Triclinic Zn2Sn2PBi2Sb from first principles

Zn2Sn2PBi2Sb was modelled from Zn2Sn2PSb3 (C2) by replacing 66.7% of the Sb by Bi in an ordered pattern.

How was it computed?
The geometry is from PBEsol (VASP, 450 eV cutoff). Single-point runs followed with r2SCAN (GPAW). Values from the machine-learned potential PET-OMAD-S follow a separate relaxation.

Computing times, on virtual CPUs of a shared Intel Xeon server
Method | k-points | One run
PBEsol (VASP) | 6×6×6 | not given
r2SCAN (GPAW) | 6×6×6 | 13 min on 8 CPUs
HSE06 (VASP) | 6×6×6 | not given
PET-OMAD-S | n/a | under 1 s on 1 CPU
One run is the wall time to compute the 8-atom cell from scratch, at fixed geometry with those k-points, plus any analysis of its bands, orbitals and charges, which differs between methods. HSE06 (VASP) takes its exact exchange from every second k-point along each axis.

The formation energy's elemental references include orthorhombic P. The density of states is a broadened average over interpolated bands, and can be 20% or more from the value at the Fermi level itself.

What does the calculation predict?
Property | PBEsol | PET-OMAD-S | r2SCAN
Formation energy (eV/atom) | 0.023 | 0.018 | n/a
Volume per atom (Å³) | 29.92 | 29.72 | n/a
Bulk modulus (GPa) | n/a | 46 | n/a
Density of states within 0.4 eV of E_F (states/eV per atom) | 0.10 | n/a | 0.05

It has no band gap in PBEsol.

What is known of its stability?
At 0 K, PET-OMAD-S finds no imaginary vibration in a supercell of 64 atoms. In PBEsol it is unstable against its elements.

Where are the atoms?
data_Zn2Sn2PBi2Sb
_symmetry_space_group_name_H-M 'P1'
_symmetry_Int_Tables_number 1
_cell_length_a 6.192
_cell_length_b 6.231
_cell_length_c 7.573
_cell_angle_alpha 114.25
_cell_angle_beta 113.54
_cell_angle_gamma 90.13
loop_
_atom_site_label
_atom_site_fract_x
_atom_site_fract_y
_atom_site_fract_z
P1 0.5069 0.7846 0.0016
Zn1 0.1715 0.8634 0.769
Zn2 0.8186 0.1235 0.2262
Sn1 0.6209 0.4213 0.7591
Sn2 0.3877 0.6684 0.2443
Bi1 0.0075 0.24 0.9983
Bi2 0.2065 0.032 0.5033
Sb1 0.7805 0.5291 0.4982